Relaxed structures: CeRuPO

The amount of N in CeRuPO was varied, by putting it in place of one O atom in cells of 32 and 16 atoms. In each cell the atoms and the lattice relaxed.

CeRuPO (P4/nmm), spin-polarized, relaxed in LAK (VASP) (doubtful):
{"group": "P4/nmm", "origin": 2, "cell": {"a": 4.05, "c": 8.336}, "sites": [["Ce", "2c", 0.25, 0.25, 0.8527], ["O", "2a", 0.25, 0.75, 0], ["P", "2c", 0.25, 0.25, 0.3591], ["Ru", "2b", 0.25, 0.75, 0.5]]}

N substituting for O in CeRuPO (P4/nmm), 12.5% N, spin-polarized, relaxed in PBEsol (VASP):
{"group": "I-4m2", "cell": {"a": 7.947, "c": 15.722}, "sites": [["Ce", "8i", 0, 0.2458, 0.0744], ["Ce", "8i", 0, 0.2502, 0.5759], ["N", "2a", 0, 0, 0], ["O", "2b", 0, 0, 0.5], ["O", "4f", 0, 0.5, 0.501], ["O", "8g", 0.2486, 0.2486, 0.5], ["P", "8i", 0, 0.2498, 0.3244], ["P", "8i", 0, 0.2501, 0.8247], ["Ru", "2c", 0, 0.5, 0.25], ["Ru", "2d", 0, 0.5, 0.75], ["Ru", "4e", 0, 0, 0.2498], ["Ru", "8h", 0.2499, 0.2501, 0.75]]}

N substituting for O in CeRuPO (P4/nmm), 25% N, spin-polarized, relaxed in PBEsol (VASP):
{"group": "I-42m", "cell": {"a": 5.622, "c": 15.718}, "sites": [["Ce", "8i", 0.246, 0.246, 0.0741], ["N", "2a", 0, 0, 0], ["O", "2b", 0, 0, 0.5], ["O", "4c", 0, 0.5, 0], ["P", "8i", 0.2491, 0.2491, 0.8244], ["Ru", "4d", 0, 0.5, 0.25], ["Ru", "4e", 0, 0, 0.2507]]}
